Crystal record: Sr2Ni2SnGe3 (Cm)

Sr2Ni2SnGe3 was built from SrNiSi2 (Cmcm) by replacing 25% of the Si by Sn in an ordered pattern, then replacing Si by Ge.

Our DFT code relaxed the cell in r2SCAN, with our DFT code's soft PAW datasets, plane waves to 500 eV, Gaussian smearing of 0.1 eV. That geometry also served for the hybrid HSE06 (our DFT code). A copy was also relaxed with PBEsol (our DFT code) and the machine-learned potential SevenNet-0.

Computing times, on virtual CPUs of a shared AMD EPYC server
Method | k-points | One run
r2SCAN (our DFT code) | 6×6×4 | 3.2 min on 2 CPUs
r2SCAN (VASP) | 6×6×4 | not given
PBEsol (our DFT code) | 6×6×4 | 4 min on 1 CPU
r2SCAN (our DFT code, second run) | 6×6×4 | 2 min on 2 CPUs
HSE06 (our DFT code) | 6×6×4 | 2.1 min on 12 CPUs
HSEsol (our DFT code) | 6×6×4 | 2.1 min on 12 CPUs
SevenNet-0 | n/a | under 1 s on 1 CPU
One run is the wall time to compute the 16-atom cell from scratch, at fixed geometry with those k-points, plus any analysis of its bands, orbitals and charges, which differs between methods.

The properties listed below are for a state with no moment on Ni. HSE06 tends to make a metal's bands too wide and its moments too large, so a GGA is often nearer to measurement. The density of states is a broadened average over interpolated bands, and can be 20% or more from the value at the Fermi level itself.

Monoclinic, Cm (No. 8), with a = 8.951 Å, b = 8.543 Å, c = 9.023 Å, β = 104.4°
Sn 2a (0.347, 0, 0.912), 2a (0.996, 0, 0.499)
Ge 2a (0.857, 0, 0.916), 4b (0.398, 0.261, 0.092), 2a (0.508, 0, 0.500), 4b (0.249, 0.255, 0.501)
Ni 2a (0.291, 0, 0.620), 2a (0.778, 0, 0.643), 4b (0.465, 0.240, 0.362)
Sr 2a (0.184, 0, 0.219), 2a (0.674, 0, 0.213), 4b (0.070, 0.256, 0.784)

Property | r2SCAN | HSE06 | PBEsol | SevenNet-0
Formation energy (eV/atom) | −0.525 | n/a | −0.552 | −0.538
Volume per atom (Å³) | 20.88 | n/a | 20.36 | 21.40
Bulk modulus (GPa) | n/a | n/a | n/a | 65
Density of states within 0.4 eV of E_F (states/eV per atom) | 0.46 | 0.37 | 0.49 | n/a

It has no band gap in r2SCAN, and the states at the Fermi level are mainly Ge p and Ni d. It has none in HSE06 or HSEsol either.

At 0 K, SevenNet-0 finds no imaginary vibration in a supercell of 64 atoms.